ZrAg2In4 (P4/mmm)

ZrAg2In4 was modelled from ScAg2In4 (P4/mmm) by replacing Sc by Zr.

The geometry is from r2SCAN (our DFT code, 500 eV cutoff) under symmetry constraints. Values from PBEsol (our DFT code), the machine-learned potential PET-MAD-S 1.6 and OFR2 (VASP) follow a separate relaxation.

Computing times, on virtual CPUs of a shared AMD EPYC server
Method | k-points | One run
r2SCAN (our DFT code) | 8×8×5 | 49 s on 1 CPU
PBEsol (our DFT code) | 8×8×5 | 34 s on 1 CPU
r2SCAN+rVV10 (our DFT code) | 8×8×5 | 28 s on 1 CPU
OFR2 (VASP) | 8×8×5 | not given
HISS (our DFT code) | 7×7×4 | 42 s on 4 CPUs
HSE06 (our DFT code) | 7×7×4 | 45 s on 4 CPUs
PET-MAD-S 1.6 | n/a | 1.3 s on 1 CPU
One run is the wall time to compute the 7-atom cell from scratch, at fixed geometry with those k-points, plus any analysis of its bands, orbitals and charges, which differs between methods.

The resistivity is only the part that phonons cause in a perfect, ordered crystal, by the Boltzmann equation with harmonic phonons and no thermal expansion. In tests, half of 74 compounds measured 1.1 to 2 times r2SCAN's value, or 1.2 to 2.1 times PBEsol's, in part from their defects. A quarter measured more, carbides often several times as much, and a few about a third less than was computed. The mean over directions is the inverse of the mean conductivity, and is near a polycrystal's value. OFR2 is an orbital-free form of r2SCAN, made for metals, which takes the density's Laplacian in place of the kinetic energy density. The density of states is a broadened average over interpolated bands, and can be 20% or more from the value at the Fermi level itself.

The crystal is tetragonal (P4/mmm). Its primitive cell in extended XYZ format, in Å:
7
Lattice="4.6723 0 0 0 4.6723 0 0 0 7.0589" pbc="T T T"
Zr 0 0 0
Ag 0 0 3.529
Ag 2.336 2.336 0
In 0 2.336 1.928
In 0 2.336 5.131
In 2.336 0 1.928
In 2.336 0 5.131

Property | r2SCAN | PBEsol | PET-MAD-S 1.6 | OFR2
Formation energy (eV/atom) | −0.190 | −0.176 | −0.179 | n/a
Volume per atom (Å³) | 22.01 | 21.42 | 22.04 | 21.50
Resistivity from phonons at 300 K (mean over directions), in μΩ cm | 17.9 | 16.4 | n/a | n/a
Bulk modulus (GPa) | n/a | 84 | 69 | n/a
Density of states at E_F (states/eV per atom) | 0.30 | 0.32 | n/a | 0.31
Shear modulus (GPa) | n/a | 39 | 29 | n/a

It has no band gap in r2SCAN, and the states at the Fermi level are mainly In p and Zr d. It has none in HISS or HSE06 either.

At 0 K, r2SCAN finds no imaginary vibration in a supercell of 126 atoms.